Monoclinic SrGe2Cl6 from first principles

This crystal was derived from PbGe2Br6 (C2/m) by replacing Pb by Sr, then replacing Br by Cl.

How was it computed?
r2SCAN+rVV10: meta-GGA DFT (our DFT code), gave the structure
HSE06: hybrid DFT (VASP), at the r2SCAN+rVV10 geometry
rVV10: plane-wave DFT (our DFT code), relaxed for itself

Computing times, on virtual CPUs of a shared AMD EPYC server
Method | k-points | One run
r2SCAN+rVV10 (our DFT code) | 6×4×6 | 66 s on 1 CPU
r2SCAN+rVV10 (VASP) | 6×4×6 | not given
rVV10 (our DFT code) | 6×4×6 | 47 s on 1 CPU
r2SCAN (VASP) | 6×4×6 | not given
SCAN+rVV10 (VASP) | 6×4×6 | not given
DD-r2SCANH (VASP) | 4×2×4 | not given
HSE06 (VASP) | 4×2×4 | not given
One run is the wall time to compute the 9-atom cell from scratch, at fixed geometry with those k-points, plus any analysis of its bands, orbitals and charges, which differs between methods. One run of DD-r2SCANH (VASP) leaves out the run for its permittivity. Semilocal runs correct the energies, forces and stresses of HSE06 (VASP) for a coarse k-mesh, and a single run's time leaves them out.

The cell's proportions changed by 27% as it relaxed. A machine-learned potential finds that this structure, once disturbed, distorts and gains at least 28 meV per atom. The HSE06 k-mesh is coarse, which can put its gap about 0.05 eV off.

What does the calculation predict?
Property | r2SCAN+rVV10 | HSE06 | rVV10
Band gap (eV) | 3.13 | 3.82 | 2.72
Formation energy (eV/atom) | −1.529 | n/a | −1.558
Volume per atom (Å³) | 26.67 | n/a | 26.85
Harmonic-mean electron mass (m_e) | 0.623 | 0.609 | 0.597

In r2SCAN+rVV10 the gap is indirect; the valence edge is mainly Cl p and Ge s; the conduction edge is mainly Ge p. The hybrid DD-r2SCANH in the program VASP disagrees on the band gap, giving 4.79 eV.

What is known of its stability?
At 0 K, r2SCAN+rVV10 finds it unstable, with imaginary vibration at the zone centre (down to 85i cm⁻¹).

Where are the atoms?
data_SrGe2Cl6
_symmetry_space_group_name_H-M 'C2/m'
_symmetry_Int_Tables_number 12
_cell_length_a 16.158
_cell_length_b 4.12
_cell_length_c 7.232
_cell_angle_alpha 90
_cell_angle_beta 94.28
_cell_angle_gamma 90
loop_
_atom_site_label
_atom_site_fract_x
_atom_site_fract_y
_atom_site_fract_z
Ge1 0.3404 0 0.3883
Cl1 0.8333 0 0.1581
Cl2 0.1904 0 0.3507
Cl3 0.5163 0 0.2674
Sr1 0 0 0